Relaxed structures: ZrS

Biaxial strain was applied to ZrS in the (110) plane. Positive strain is tensile. The atoms and the rest of the lattice relaxed, so that the only stress is the imposed one.

ZrS (P4/nmm), relaxed in vdW-DF3-opt2 (Quantum ESPRESSO):
{"group": "P4/nmm", "origin": 2, "cell": {"a": 3.595, "c": 5.468}, "sites": [["S", "2c", 0.25, 0.25, 0.2993], ["Zr", "2c", 0.25, 0.25, 0.8106]]}

ZrS (P4/nmm), relaxed in LAK (VASP):
{"group": "P4/nmm", "origin": 2, "cell": {"a": 3.619, "c": 5.753}, "sites": [["S", "2c", 0.25, 0.25, 0.2972], ["Zr", "2c", 0.25, 0.25, 0.8228]]}

ZrS (P4/nmm), -3% biaxial strain in the (110) plane, relaxed in r2SCAN (VASP):
{"group": "Cmme", "cell": {"a": 4.936, "b": 5.141, "c": 5.394}, "sites": [["S", "4g", 0, 0.25, 0.6995], ["Zr", "4g", 0, 0.25, 0.1892]]}

ZrS (P4/nmm), -3% biaxial strain in the (110) plane, relaxed in PBEsol (VASP):
{"group": "Cmme", "cell": {"a": 4.904, "b": 5.102, "c": 5.254}, "sites": [["S", "4g", 0, 0.25, 0.701], ["Zr", "4g", 0, 0.25, 0.194]]}

ZrS (P4/nmm), -3% biaxial strain in the (110) plane, relaxed in vdW-DF3-opt2 (Quantum ESPRESSO):
{"group": "Cmme", "cell": {"a": 4.931, "b": 5.128, "c": 5.304}, "sites": [["S", "4g", 0, 0.25, 0.6995], ["Zr", "4g", 0, 0.25, 0.1924]]}

ZrS (P4/nmm), -3% biaxial strain in the (110) plane, relaxed in LAK (VASP):
{"group": "Cmme", "cell": {"a": 4.965, "b": 5.168, "c": 5.58}, "sites": [["S", "4g", 0, 0.25, 0.6974], ["Zr", "4g", 0, 0.25, 0.1818]]}

ZrS (P4/nmm), -1.5% biaxial strain in the (110) plane, relaxed in r2SCAN (VASP):
{"group": "Cmme", "cell": {"a": 5.013, "b": 5.115, "c": 5.477}, "sites": [["S", "4g", 0, 0.25, 0.7001], ["Zr", "4g", 0, 0.25, 0.1872]]}

ZrS (P4/nmm), -1.5% biaxial strain in the (110) plane, relaxed in PBEsol (VASP):
{"group": "Cmme", "cell": {"a": 4.98, "b": 5.078, "c": 5.335}, "sites": [["S", "4g", 0, 0.25, 0.7011], ["Zr", "4g", 0, 0.25, 0.1925]]}

ZrS (P4/nmm), -1.5% biaxial strain in the (110) plane, relaxed in vdW-DF3-opt2 (Quantum ESPRESSO):
{"group": "Cmme", "cell": {"a": 5.007, "b": 5.106, "c": 5.386}, "sites": [["S", "4g", 0, 0.25, 0.6999], ["Zr", "4g", 0, 0.25, 0.1911]]}

ZrS (P4/nmm), -1.5% biaxial strain in the (110) plane, relaxed in LAK (VASP):
{"group": "Cmme", "cell": {"a": 5.042, "b": 5.144, "c": 5.666}, "sites": [["S", "4g", 0, 0.25, 0.6998], ["Zr", "4g", 0, 0.25, 0.1797]]}

ZrS (P4/nmm), +1.5% biaxial strain in the (110) plane, relaxed in r2SCAN (VASP):
{"group": "Cmme", "cell": {"a": 5.065, "b": 5.165, "c": 5.644}, "sites": [["S", "4g", 0, 0.25, 0.2964], ["Zr", "4g", 0, 0.25, 0.8177]]}

ZrS (P4/nmm), +1.5% biaxial strain in the (110) plane, relaxed in PBEsol (VASP):
{"group": "Cmme", "cell": {"a": 5.034, "b": 5.131, "c": 5.497}, "sites": [["S", "4g", 0, 0.25, 0.2964], ["Zr", "4g", 0, 0.25, 0.8109]]}

ZrS (P4/nmm), +1.5% biaxial strain in the (110) plane, relaxed in vdW-DF3-opt2 (Quantum ESPRESSO):
{"group": "Cmme", "cell": {"a": 5.062, "b": 5.16, "c": 5.55}, "sites": [["S", "4g", 0, 0.25, 0.2981], ["Zr", "4g", 0, 0.25, 0.8127]]}

ZrS (P4/nmm), +1.5% biaxial strain in the (110) plane, relaxed in LAK (VASP):
{"group": "Cmme", "cell": {"a": 5.094, "b": 5.195, "c": 5.839}, "sites": [["S", "4g", 0, 0.25, 0.2938], ["Zr", "4g", 0, 0.25, 0.8254]]}

ZrS (P4/nmm), +3% biaxial strain in the (110) plane, relaxed in r2SCAN (VASP):
{"group": "Cmme", "cell": {"a": 5.041, "b": 5.242, "c": 5.727}, "sites": [["S", "4g", 0, 0.25, 0.2941], ["Zr", "4g", 0, 0.25, 0.8208]]}

ZrS (P4/nmm), +3% biaxial strain in the (110) plane, relaxed in PBEsol (VASP):
{"group": "Cmme", "cell": {"a": 5.013, "b": 5.207, "c": 5.579}, "sites": [["S", "4g", 0, 0.25, 0.2937], ["Zr", "4g", 0, 0.25, 0.8135]]}

ZrS (P4/nmm), +3% biaxial strain in the (110) plane, relaxed in vdW-DF3-opt2 (Quantum ESPRESSO):
{"group": "Cmme", "cell": {"a": 5.041, "b": 5.236, "c": 5.632}, "sites": [["S", "4g", 0, 0.25, 0.2958], ["Zr", "4g", 0, 0.25, 0.8152]]}

ZrS (P4/nmm), +3% biaxial strain in the (110) plane, relaxed in LAK (VASP):
{"group": "Cmme", "cell": {"a": 5.072, "b": 5.272, "c": 5.925}, "sites": [["S", "4g", 0, 0.25, 0.2895], ["Zr", "4g", 0, 0.25, 0.8286]]}

ZrS (P4/nmm), +3% biaxial strain in the (110) plane, other dimensions held, relaxed in r2SCAN (VASP):
{"group": "Cmme", "cell": {"a": 5.089, "b": 5.242, "c": 5.727}, "sites": [["S", "4g", 0, 0.25, 0.2925], ["Zr", "4g", 0, 0.25, 0.8202]]}

ZrS (P4/nmm), +3% biaxial strain in the (110) plane, other dimensions held, relaxed in PBEsol (VASP):
{"group": "Cmme", "cell": {"a": 5.056, "b": 5.207, "c": 5.579}, "sites": [["S", "4g", 0, 0.25, 0.2925], ["Zr", "4g", 0, 0.25, 0.8128]]}

ZrS (P4/nmm), +3% biaxial strain in the (110) plane, other dimensions held, relaxed in vdW-DF3-opt2 (Quantum ESPRESSO):
{"group": "Cmme", "cell": {"a": 5.084, "b": 5.236, "c": 5.632}, "sites": [["S", "4g", 0, 0.25, 0.2946], ["Zr", "4g", 0, 0.25, 0.8146]]}

ZrS (P4/nmm), +3% biaxial strain in the (110) plane, other dimensions held, relaxed in LAK (VASP):
{"group": "Cmme", "cell": {"a": 5.119, "b": 5.272, "c": 5.925}, "sites": [["S", "4g", 0, 0.25, 0.2883], ["Zr", "4g", 0, 0.25, 0.8282]]}
